Computed properties of Cu2InGaSe2O2 (Fmm2)

This crystal was built from Cu2InGaS4 (I-42m) by replacing 50% of the S by Se in an ordered pattern, then replacing S by O.

The DFT code relaxed the cell in r2SCAN, with the DFT code's soft PAW datasets, plane waves to 500 eV, Gaussian smearing of 0.1 eV. A copy was also relaxed with the hybrid HSE06, PBEsol and the machine-learned potential SevenNet-l3i5.

Computing times, on virtual CPUs of a shared Intel Xeon server
Method | k-points | One run
r2SCAN | 10×10×10 | 4.1 min on 2 CPUs
PBEsol | 10×10×10 | 2.6 min on 2 CPUs
HSE06 | 10×10×10 | 6.2 min on 16 CPUs
SevenNet-l3i5 | n/a | under 1 s on 1 CPU
One run is the wall time to compute the 8-atom cell from scratch, at fixed geometry with those k-points, plus any analysis of its bands, orbitals and charges, which differs between methods.

A machine-learned potential finds that this structure, once disturbed, distorts and gains at least 16 meV per atom. HSE06 tends to make a metal's bands too wide and its moments too large, so a GGA is often nearer to measurement. The density of states is a broadened average over interpolated bands, and can be 20% or more from the value at the Fermi level itself.

Property | Method and value
Formation energy (eV/atom) | r2SCAN gives −0.764, HSE06 gives −0.737, PBEsol gives −0.646, SevenNet-l3i5 gives −0.643
Volume per atom (Å³) | r2SCAN gives 17.18, HSE06 gives 17.47, PBEsol gives 16.94, SevenNet-l3i5 gives 17.76
Density of states at E_F (states/eV per atom) | r2SCAN gives 0.21, HSE06 gives 0.07, PBEsol gives 0.28
Highest phonon at Γ (cm⁻¹) | r2SCAN gives 514, PBEsol gives 500, SevenNet-l3i5 gives 435

It has no band gap in r2SCAN, and the states at the Fermi level are mainly Se p and Cu d. It has none in HSE06 either.

At 0 K, r2SCAN finds it unstable, with imaginary vibration at the zone centre (down to 33i cm⁻¹).

The crystal is orthorhombic (Fmm2). Its primitive cell in extended XYZ format, in Å:
8
Lattice="0 -4.9756 -3.6243 0 -4.9756 3.6243 -3.8112 4.9756 0" pbc="T T T"
O 0 -3.73 1.621
O 0 -3.73 -1.621
Se -1.985 -1.27 0
Se -1.826 -6.246 0
Cu -1.906 -2.808 1.812
Cu -1.906 -2.808 -1.812
Ga 0 -4.687 0
In 0 -9.549 0